Relaxed structures: MgTi2O4

In MgTi2O4, one O atom in 16 (site 4 of 4) was replaced by N, S or Se. All runs used one cell of 28 atoms, in which the atoms and the lattice relaxed.

MgTi2O4 (R3m), relaxed in r2SCAN:
{"group": "R3m", "cell": {"a": 5.872, "c": 15.117}, "sites": [["Mg", "3a", 0, 0, 0.367], ["Mg", "3a", 0, 0, 0.9991], ["O", "3a", 0, 0, 0.236], ["O", "3a", 0, 0, 0.7389], ["O", "9b", 0.0199, 0.5099, 0.7512], ["O", "9b", 0.1743, 0.3485, 0.5771], ["Ti", "3a", 0, 0, 0.616], ["Ti", "9b", 0.0075, 0.5038, 0.4934]]}

MgTi2O4 (R3m), relaxed in PBEsol:
{"group": "R3m", "cell": {"a": 5.848, "c": 15.089}, "sites": [["Mg", "3a", 0, 0, 0.3667], ["Mg", "3a", 0, 0, 0.9989], ["O", "3a", 0, 0, 0.2355], ["O", "3a", 0, 0, 0.7396], ["O", "9b", 0.02, 0.51, 0.7516], ["O", "9b", 0.1743, 0.3485, 0.5768], ["Ti", "3a", 0, 0, 0.6162], ["Ti", "9b", 0.0071, 0.5036, 0.4934]]}

MgTi2O4 (R3m), relaxed in HSE06:
{"group": "R3m", "cell": {"a": 5.836, "c": 15.158}, "sites": [["Mg", "3a", 0, 0, 0.0003], ["Mg", "3a", 0, 0, 0.3662], ["O", "3a", 0, 0, 0.2354], ["O", "3a", 0, 0, 0.736], ["O", "9b", 0.019, 0.5095, 0.752], ["O", "9b", 0.1737, 0.3473, 0.5776], ["Ti", "3a", 0, 0, 0.6154], ["Ti", "9b", 0.0112, 0.5056, 0.4933]]}

N substituting for O (site 4 of 4) in MgTi2O4 (R3m), 1 in 16, relaxed in r2SCAN:
28
Lattice="2.9538 5.1162 0 2.9227 -5.0982 0.0052 -0.0193 -3.3997 -10.0316" pbc="T T T"
Mg 5.842 -3.373 -10.004
Ti 2.908 -5.09 -9.288
O 2.892 -6.862 -8.68
O 1.376 -4.205 -8.678
O 4.434 -4.19 -8.68
O 2.907 -1.678 -8.572
Ti 1.415 -2.553 -7.426
Ti 4.404 -2.542 -7.427
Ti 2.918 0.051 -7.426
O 2.904 -3.288 -6.304
O 1.543 -0.891 -6.292
O 4.3 -0.871 -6.304
O 2.916 1.727 -6.117
Mg 2.907 -5.089 -5.521
Mg 2.938 -1.696 -4.98
Ti 2.932 1.718 -4.233
O 1.524 -2.494 -3.637
N 4.357 -2.516 -3.611
O 2.922 -0.073 -3.637
O 2.929 -5.102 -3.543
Ti 2.978 -3.383 -2.432
Ti 1.488 -0.859 -2.393
Ti 4.418 -0.887 -2.432
O 4.509 0.808 -1.289
O 1.387 0.779 -1.241
O 2.972 3.525 -1.241
O 2.96 -1.709 -1.126
Mg 2.953 1.706 -0.53

N substituting for O (site 4 of 4) in MgTi2O4 (R3m), 1 in 16, relaxed in PBEsol:
28
Lattice="2.94 5.0922 0 2.9136 -5.0769 0.0043 -0.0162 -3.3854 -10.0225" pbc="T T T"
Mg 5.821 -3.361 -9.993
Ti 2.899 -5.069 -9.282
O 2.885 -6.832 -8.669
O 1.374 -4.188 -8.668
O 4.419 -4.175 -8.669
O 2.897 -1.673 -8.558
Ti 1.412 -2.543 -7.418
Ti 4.386 -2.532 -7.421
Ti 2.908 0.049 -7.418
O 2.895 -3.275 -6.304
O 1.54 -0.889 -6.29
O 4.284 -0.87 -6.304
O 2.903 1.719 -6.118
Mg 2.9 -5.069 -5.512
Mg 2.93 -1.692 -4.974
Ti 2.922 1.708 -4.233
O 1.52 -2.484 -3.63
N 4.341 -2.506 -3.61
O 2.911 -0.074 -3.63
O 2.924 -5.083 -3.534
Ti 2.968 -3.371 -2.429
Ti 1.48 -0.854 -2.391
Ti 4.403 -0.885 -2.429
O 4.491 0.802 -1.293
O 1.379 0.776 -1.244
O 2.958 3.51 -1.244
O 2.949 -1.703 -1.133
Mg 2.942 1.696 -0.525

N substituting for O (site 4 of 4) in MgTi2O4 (R3m), 1 in 16, relaxed in HSE06 (doubtful: the cells may differ in a second way, such as a distortion that only some of them made, so their differences needn't come from the stated change):
28
Lattice="2.9778 5.1577 0 2.8429 -5.0798 0.0276 -0.092 -3.3853 -10.0387" pbc="T T T"
Ti 2.788 -5.048 -9.25
O 2.735 -6.807 -8.735
O 4.284 -4.123 -8.735
O 1.269 -4.171 -8.629
O 2.792 -1.612 -8.536
Ti 1.293 -2.482 -7.401
Ti 4.408 -2.545 -7.412
Ti 2.796 0.122 -7.401
O 2.843 -3.24 -6.305
O 1.453 -0.839 -6.331
O 4.228 -0.842 -6.305
O 2.976 1.72 -6.059
Mg 2.74 -5.02 -5.509
Mg 2.902 -1.676 -5.006
Ti 2.932 1.746 -4.211
O 1.462 -2.478 -3.656
O 2.877 -0.028 -3.656
N 4.282 -2.472 -3.554
O 2.803 -5.057 -3.51
Ti 2.897 -3.348 -2.419
Ti 1.51 -0.872 -2.389
Ti 4.348 -0.835 -2.419
O 1.396 0.773 -1.254
O 4.461 0.863 -1.326
O 3.007 3.562 -1.254
O 2.956 -1.706 -1.054
Mg 2.914 1.756 -0.484
Mg 5.817 0.08 0.023

S substituting for O (site 4 of 4) in MgTi2O4 (R3m), 1 in 16, relaxed in r2SCAN:
28
Lattice="2.963 5.132 0 3.0157 -5.1625 -0.006 0.0281 -3.4376 -10.1184" pbc="T T T"
Mg 5.969 -3.446 -10.014
Ti 2.988 -5.146 -9.275
O 2.97 -1.715 -8.846
O 3.005 -6.938 -8.702
O 4.548 -4.266 -8.702
O 1.427 -4.245 -8.729
Ti 1.638 -2.511 -7.525
Ti 4.312 -2.49 -7.491
Ti 2.994 -0.163 -7.525
O 3.03 1.672 -6.443
O 2.949 -3.378 -6.298
O 1.572 -0.907 -6.32
O 4.4 -0.865 -6.298
Mg 3.072 -5.195 -5.51
Mg 2.92 -1.686 -5.045
Ti 3.415 1.45 -4.618
S 4.658 -2.689 -3.776
O 1.635 -2.541 -3.667
O 3.019 -0.146 -3.667
O 2.992 -5.149 -3.508
Ti 1.491 -0.861 -2.403
Ti 2.957 -3.43 -2.34
Ti 4.449 -0.846 -2.34
O 1.329 0.776 -1.242
O 4.538 0.801 -1.21
O 2.955 3.593 -1.242
O 2.939 -1.697 -1.038
Mg 2.923 1.734 -0.668

S substituting for O (site 4 of 4) in MgTi2O4 (R3m), 1 in 16, relaxed in PBEsol:
28
Lattice="2.9488 5.1075 0 3.005 -5.1399 -0.0068 0.0307 -3.4227 -10.1009" pbc="T T T"
Mg 5.951 -3.436 -10.002
Ti 2.981 -5.126 -9.257
O 2.978 -1.72 -8.808
O 2.999 -6.916 -8.688
O 1.424 -4.227 -8.717
O 4.54 -4.247 -8.688
Ti 1.621 -2.503 -7.514
Ti 4.316 -2.492 -7.481
Ti 2.978 -0.152 -7.514
O 3.004 1.671 -6.438
O 2.944 -3.363 -6.301
O 1.567 -0.905 -6.317
O 4.385 -0.868 -6.301
Mg 3.063 -5.174 -5.493
Mg 2.909 -1.68 -5.038
Ti 3.399 1.443 -4.611
S 4.638 -2.678 -3.763
O 1.615 -2.522 -3.657
O 2.992 -0.138 -3.657
O 2.995 -5.134 -3.497
Ti 1.5 -0.866 -2.396
Ti 2.931 -3.423 -2.337
Ti 4.43 -0.827 -2.337
O 1.319 0.772 -1.245
O 4.515 0.798 -1.2
O 2.94 3.579 -1.245
O 2.935 -1.695 -1.042
Mg 2.902 1.73 -0.658

S substituting for O (site 4 of 4) in MgTi2O4 (R3m), 1 in 16, relaxed in HSE06 (doubtful: the cells may differ in a second way, such as a distortion that only some of them made, so their differences needn't come from the stated change):
28
Lattice="2.9635 5.1329 0 3.0128 -5.1614 0.0045 0.0093 -3.4273 -10.0767" pbc="T T T"
Mg 5.915 -3.415 -9.984
Ti 2.972 -5.138 -9.207
O 2.786 -1.608 -8.825
O 2.949 -6.893 -8.654
O 1.401 -4.231 -8.668
O 4.481 -4.24 -8.654
Ti 1.67 -2.537 -7.493
Ti 4.192 -2.421 -7.452
Ti 3.032 -0.177 -7.493
O 3.052 1.66 -6.388
O 1.582 -0.913 -6.347
O 2.93 -3.379 -6.213
O 4.391 -0.848 -6.213
Mg 3.101 -5.212 -5.455
Mg 2.912 -1.681 -5.005
Ti 3.487 1.409 -4.622
S 4.7 -2.714 -3.78
O 1.62 -2.547 -3.666
O 3.015 -0.129 -3.666
O 2.998 -5.153 -3.464
Ti 1.485 -0.857 -2.357
Ti 3.008 -3.356 -2.336
Ti 4.411 -0.927 -2.336
O 1.338 0.778 -1.265
O 2.959 3.585 -1.265
O 4.546 0.797 -1.228
O 2.925 -1.689 -0.966
Mg 2.933 1.728 -0.689

Se substituting for O (site 4 of 4) in MgTi2O4 (R3m), 1 in 16, relaxed in r2SCAN:
28
Lattice="2.9444 5.0999 0 3.066 -5.1701 0.0947 -0.1174 -3.3321 -10.0239" pbc="T T T"
Mg 5.815 -3.357 -9.815
Ti 2.858 -5.05 -9.122
O 2.754 -1.59 -8.713
O 1.27 -4.133 -8.625
O 2.865 -6.812 -8.512
O 4.387 -4.175 -8.512
Ti 1.493 -2.468 -7.429
Ti 2.884 -0.059 -7.429
Ti 4.136 -2.388 -7.33
O 2.775 1.798 -6.471
O 1.483 -0.856 -6.251
O 2.643 -3.34 -6.035
O 4.214 -0.619 -6.035
Mg 3.094 -5.186 -5.325
Mg 2.831 -1.634 -4.878
Ti 3.715 1.255 -4.887
Se 4.8 -2.771 -3.797
O 1.658 -2.592 -3.536
O 3.074 -0.14 -3.536
O 3.072 -5.174 -3.356
Ti 3.003 -3.44 -2.262
Ti 1.499 -0.865 -2.343
Ti 4.481 -0.881 -2.262
O 1.311 0.777 -1.208
O 2.927 3.576 -1.208
O 4.557 0.769 -1.111
O 2.966 -1.712 -0.986
Mg 2.92 1.714 -0.649

Se substituting for O (site 4 of 4) in MgTi2O4 (R3m), 1 in 16, relaxed in PBEsol:
28
Lattice="2.9221 5.0613 0 3.0758 -5.15 0.109 -0.131 -3.2985 -9.977" pbc="T T T"
Mg 5.788 -3.342 -9.75
Ti 2.836 -5.012 -9.074
O 1.252 -4.097 -8.586
O 2.763 -1.595 -8.638
O 2.861 -6.765 -8.452
O 4.367 -4.157 -8.452
Ti 1.451 -2.45 -7.382
Ti 2.847 -0.032 -7.382
Ti 4.121 -2.379 -7.279
O 2.7 1.815 -6.46
O 1.465 -0.846 -6.212
O 2.632 -3.314 -6.015
O 4.186 -0.622 -6.015
Mg 3.091 -5.159 -5.278
Ti 3.711 1.232 -4.917
Mg 2.815 -1.625 -4.838
Se 4.802 -2.772 -3.778
O 1.654 -2.589 -3.495
O 3.069 -0.138 -3.495
O 3.095 -5.161 -3.322
Ti 1.499 -0.866 -2.324
Ti 3.001 -3.441 -2.245
Ti 4.481 -0.879 -2.245
O 1.302 0.773 -1.202
O 2.903 3.547 -1.202
O 4.548 0.748 -1.084
O 2.962 -1.71 -0.996
Mg 2.91 1.694 -0.632

Se substituting for O (site 4 of 4) in MgTi2O4 (R3m), 1 in 16, relaxed in HSE06 (doubtful: the cells may differ in a second way, such as a distortion that only some of them made, so their differences needn't come from the stated change):
28
Lattice="2.9517 5.1124 0 3.0505 -5.1695 0.038 -0.0303 -3.3908 -10.0469" pbc="T T T"
Mg 5.879 -3.394 -9.919
Ti 2.938 -5.105 -9.163
O 2.761 -1.594 -8.778
O 2.917 -6.852 -8.572
O 1.356 -4.191 -8.641
O 4.441 -4.213 -8.572
Ti 1.614 -2.514 -7.468
Ti 2.984 -0.14 -7.468
Ti 4.157 -2.4 -7.373
O 2.977 1.689 -6.417
O 1.549 -0.894 -6.324
O 2.786 -3.376 -6.122
O 4.317 -0.725 -6.122
Mg 3.147 -5.225 -5.385
Mg 2.868 -1.656 -4.944
Ti 3.712 1.265 -4.748
Se 4.81 -2.777 -3.849
O 1.647 -2.587 -3.63
O 3.064 -0.132 -3.63
O 3.023 -5.154 -3.413
Ti 3.035 -3.363 -2.305
Ti 1.484 -0.857 -2.332
Ti 4.43 -0.947 -2.305
O 1.326 0.78 -1.242
O 4.559 0.776 -1.184
O 2.939 3.574 -1.242
O 2.949 -1.703 -0.947
Mg 2.936 1.713 -0.686
